Relaxed structures: GeSi3

One point defect at a time was put into GeSi3: Si vacancy (site 5 of 5); Ge vacancy (site 1 of 2). The perfect cell has 48 atoms. Its lattice was held, and the atoms relaxed.

GeSi3 (P-4m2), relaxed in r2SCAN:
{"group": "P-4m2", "cell": {"a": 3.886, "c": 16.47}, "sites": [["Ge", "1c", 0.5, 0.5, 0.5], ["Ge", "2e", 0, 0, 0.3308], ["Si", "1a", 0, 0, 0], ["Si", "2f", 0.5, 0.5, 0.1641], ["Si", "2g", 0, 0.5, 0.2457], ["Si", "2g", 0, 0.5, 0.5847], ["Si", "2g", 0, 0.5, 0.918]]}

GeSi3 (P-4m2), relaxed in PBEsol:
{"group": "P-4m2", "cell": {"a": 3.881, "c": 16.44}, "sites": [["Ge", "1c", 0.5, 0.5, 0.5], ["Ge", "2e", 0, 0, 0.3305], ["Si", "1a", 0, 0, 0], ["Si", "2f", 0.5, 0.5, 0.1639], ["Si", "2g", 0, 0.5, 0.2454], ["Si", "2g", 0, 0.5, 0.5848], ["Si", "2g", 0, 0.5, 0.9181]]}

A neutral Si vacancy (site 5 of 5) in GeSi3 (P-4m2), 48-atom cell, relaxed in r2SCAN:
{"group": "Imm2", "cell": {"a": 7.772, "b": 7.772, "c": 32.94}, "sites": [["Ge", "4c", 0.2481, 0.5, 0.2471], ["Ge", "4c", 0.2482, 0.5, 0.7506], ["Ge", "4d", 0, 0.2483, 0.8342], ["Ge", "4d", 0, 0.251, 0.3339], ["Ge", "4d", 0, 0.252, 0.6647], ["Ge", "4d", 0, 0.2524, 0.1683], ["Si", "2a", 0, 0, 0.0411], ["Si", "2a", 0, 0, 0.2096], ["Si", "2a", 0, 0, 0.3764], ["Si", "2a", 0, 0, 0.5418], ["Si", "2a", 0, 0, 0.7056], ["Si", "2a", 0, 0, 0.8771], ["Si", "2b", 0, 0.5, 0.0413], ["Si", "2b", 0, 0.5, 0.3768], ["Si", "2b", 0, 0.5, 0.5414], ["Si", "2b", 0, 0.5, 0.7077], ["Si", "2b", 0, 0.5, 0.8769], ["Si", "4c", 0.2481, 0, 0.0825], ["Si", "4c", 0.2489, 0.5, 0.0827], ["Si", "4c", 0.2495, 0.5, 0.4179], ["Si", "4c", 0.2495, 0, 0.4177], ["Si", "4d", 0, 0.2496, 0.5004], ["Si", "4d", 0, 0.2504, 0], ["Si", "8e", 0.246, 0.2502, 0.1239], ["Si", "8e", 0.2496, 0.2497, 0.459], ["Si", "8e", 0.2498, 0.2541, 0.2912]]}

A neutral Si vacancy (site 5 of 5) in GeSi3 (P-4m2), 48-atom cell, relaxed in PBEsol:
{"group": "Imm2", "cell": {"a": 7.762, "b": 7.762, "c": 32.881}, "sites": [["Ge", "4c", 0.2307, 0.5, 0.2435], ["Ge", "4c", 0.2499, 0.5, 0.7502], ["Ge", "4d", 0, 0.245, 0.8326], ["Ge", "4d", 0, 0.2503, 0.6649], ["Ge", "4d", 0, 0.2509, 0.3336], ["Ge", "4d", 0, 0.2699, 0.1717], ["Si", "2a", 0, 0, 0.0415], ["Si", "2a", 0, 0, 0.2083], ["Si", "2a", 0, 0, 0.3763], ["Si", "2a", 0, 0, 0.542], ["Si", "2a", 0, 0, 0.7068], ["Si", "2a", 0, 0, 0.8768], ["Si", "2b", 0, 0.5, 0.0415], ["Si", "2b", 0, 0.5, 0.3767], ["Si", "2b", 0, 0.5, 0.5431], ["Si", "2b", 0, 0.5, 0.7076], ["Si", "2b", 0, 0.5, 0.8753], ["Si", "4c", 0.2451, 0, 0.0841], ["Si", "4c", 0.2489, 0.5, 0.0831], ["Si", "4c", 0.2495, 0.5, 0.4179], ["Si", "4c", 0.2495, 0.5, 0.9173], ["Si", "4d", 0, 0.2504, 0.0003], ["Si", "4d", 0, 0.2505, 0.5009], ["Si", "8e", 0.2428, 0.253, 0.125], ["Si", "8e", 0.2469, 0.2572, 0.29], ["Si", "8e", 0.2498, 0.2499, 0.4591]]}
